Relaxed structures: Pd3P

Films of Pd3P with (010) faces were cut to different thicknesses. Each has the bulk's composition, and bare surfaces. The in-plane lattice was held at the bulk's, and all atoms relaxed.

Pd3P (Pnma), relaxed in PBEsol:
{"group": "Pnma", "cell": {"a": 6.021, "b": 7.383, "c": 5.133}, "sites": [["P", "4c", 0.1188, 0.75, 0.5427], ["Pd", "4c", 0.0268, 0.25, 0.8735], ["Pd", "8d", 0.1746, 0.062, 0.339]]}

The (010) surface of Pd3P (Pnma), 3.7 Å film, relaxed in PBEsol:
8
Lattice="5.1312 0 0 0 6.0222 0 0 0 15.773" pbc="T T F"
Pd 1.724 1.073 6.555
Pd 0.841 4.084 6.555
Pd 4.38 0.153 7.887
P 0.266 2.267 7.887
Pd 3.317 3.164 7.887
P 2.3 5.278 7.887
Pd 1.724 1.073 9.218
Pd 0.841 4.084 9.218

The (010) surface of Pd3P (Pnma), 3.7 Å film, relaxed in r2SCAN:
8
Lattice="5.2099 0 0 0 6.0376 0 0 0 15.773" pbc="T T F"
Pd 1.72 1.071 6.548
Pd 0.885 4.09 6.548
Pd 4.435 0.156 7.887
P 0.255 2.279 7.887
Pd 3.38 3.175 7.887
P 2.35 5.298 7.887
Pd 1.72 1.071 9.225
Pd 0.885 4.09 9.225

The (010) surface of Pd3P (Pnma), 7.4 Å film, relaxed in PBEsol:
16
Lattice="5.1312 0 0 0 6.0222 0 0 0 19.4597" pbc="T T F"
Pd 1.781 1.278 6.735
Pd 0.784 4.289 6.735
Pd 4.405 0.352 7.611
Pd 3.292 3.363 7.611
P 0.206 2.418 7.903
P 2.36 5.429 7.903
Pd 1.527 0.914 9.46
Pd 1.038 3.925 9.46
Pd 4.093 2.097 9.999
Pd 3.604 5.109 9.999
P 2.772 0.593 11.556
P 4.925 3.604 11.556
Pd 1.839 2.659 11.849
Pd 0.727 5.67 11.849
Pd 4.347 1.734 12.725
Pd 3.35 4.745 12.725

The (010) surface of Pd3P (Pnma), 11.1 Å film, relaxed in PBEsol:
24
Lattice="5.1312 0 0 0 6.0222 0 0 0 23.1463" pbc="T T F"
Pd 1.757 1.119 6.634
Pd 0.809 4.13 6.634
Pd 4.447 0.165 7.822
Pd 3.25 3.176 7.822
P 0.219 2.293 7.852
P 2.347 5.304 7.852
Pd 1.72 1.007 9.335
Pd 0.846 4.018 9.335
Pd 4.282 1.955 10.173
Pd 3.414 4.966 10.173
P 2.76 0.686 11.573
Pd 1.963 2.848 11.573
P 4.937 3.697 11.573
Pd 0.602 5.859 11.573
Pd 4.282 1.955 12.973
Pd 3.414 4.966 12.973
Pd 1.72 1.007 13.811
Pd 0.846 4.018 13.811
Pd 4.447 0.165 15.325
P 0.219 2.293 15.294
Pd 3.25 3.176 15.325
P 2.347 5.304 15.294
Pd 1.757 1.119 16.513
Pd 0.809 4.13 16.513

The (010) surface of Pd3P (Pnma), 11.1 Å film, relaxed in r2SCAN:
24
Lattice="5.2099 0 0 0 6.0376 0 0 0 23.1463" pbc="T T F"
Pd 1.76 1.129 6.609
Pd 0.845 4.147 6.609
Pd 4.497 0.177 7.762
P 0.209 2.306 7.83
Pd 3.318 3.196 7.762
P 2.396 5.325 7.83
Pd 1.732 0.989 9.318
Pd 0.873 4.008 9.318
Pd 4.331 1.967 10.167
Pd 3.483 4.986 10.167
P 2.788 0.676 11.573
Pd 1.983 2.84 11.573
P 5.027 3.695 11.573
Pd 0.622 5.859 11.573
Pd 4.331 1.967 12.98
Pd 3.483 4.986 12.98
Pd 1.732 0.989 13.828
Pd 0.873 4.008 13.828
P 0.209 2.306 15.316
P 2.396 5.325 15.316
Pd 4.497 0.177 15.385
Pd 3.318 3.196 15.385
Pd 1.76 1.129 16.538
Pd 0.845 4.147 16.538
